Relaxed structures: HgPb2SnS4

In HgPb2SnS4, every Pb atom was replaced by Ge or Cd. Each began in the structure of HgPb2SnS4, and the atoms and the lattice relaxed within its symmetry.

HgPb2SnS4 (Cmmm), unstable to distortion according to a learned potential, relaxed in r2SCAN (VASP):
{"group": "Cmmm", "cell": {"a": 8.185, "b": 11.72, "c": 4.13}, "sites": [["Hg", "2d", 0, 0, 0.5], ["Pb", "4e", 0.25, 0.25, 0], ["S", "4g", 0.2479, 0, 0], ["S", "4j", 0, 0.2541, 0.5], ["Sn", "2c", 0, 0.5, 0.5]]}

HgPb2SnS4 (Cmmm), unstable to distortion according to a learned potential, relaxed in PBEsol (VASP):
{"group": "Cmmm", "cell": {"a": 8.084, "b": 11.562, "c": 4.087}, "sites": [["Hg", "2d", 0, 0, 0.5], ["Pb", "4e", 0.25, 0.25, 0], ["S", "4g", 0.2479, 0, 0], ["S", "4j", 0, 0.2524, 0.5], ["Sn", "2c", 0, 0.5, 0.5]]}

HgGe2SnS4 (Cmmm), unstable to distortion according to a learned potential, relaxed in PBEsol (VASP):
{"group": "Cmmm", "cell": {"a": 7.683, "b": 11.02, "c": 3.893}, "sites": [["Ge", "4e", 0.25, 0.25, 0], ["Hg", "2d", 0, 0, 0.5], ["S", "4g", 0.2477, 0, 0], ["S", "4j", 0, 0.2507, 0.5], ["Sn", "2c", 0, 0.5, 0.5]]}

HgCd2SnS4 (Cmmm), unstable to distortion according to a learned potential, relaxed in PBEsol (VASP):
{"group": "Cmmm", "cell": {"a": 7.75, "b": 10.938, "c": 3.901}, "sites": [["Cd", "4e", 0.25, 0.25, 0], ["Hg", "2d", 0, 0, 0.5], ["S", "4g", 0.247, 0.5, 0], ["S", "4j", 0, 0.2509, 0.5], ["Sn", "2c", 0, 0.5, 0.5]]}

HgCd2SnS4 (Cmmm), held on the lattice of HgPb2SnS4, relaxed in r2SCAN (VASP):
{"group": "Cmmm", "cell": {"a": 8.181, "b": 11.731, "c": 4.128}, "sites": [["Cd", "4e", 0.25, 0.25, 0], ["Hg", "2d", 0, 0, 0.5], ["S", "4g", 0.2484, 0, 0], ["S", "4j", 0, 0.2513, 0.5], ["Sn", "2c", 0, 0.5, 0.5]]}

HgCd2SnS4 (Cmmm), held on the lattice of HgPb2SnS4, relaxed in PBEsol (VASP):
{"group": "Cmmm", "cell": {"a": 8.084, "b": 11.563, "c": 4.087}, "sites": [["Cd", "4e", 0.25, 0.25, 0], ["Hg", "2d", 0, 0, 0.5], ["S", "4g", 0.2496, 0, 0], ["S", "4j", 0, 0.2509, 0.5], ["Sn", "2c", 0, 0.5, 0.5]]}
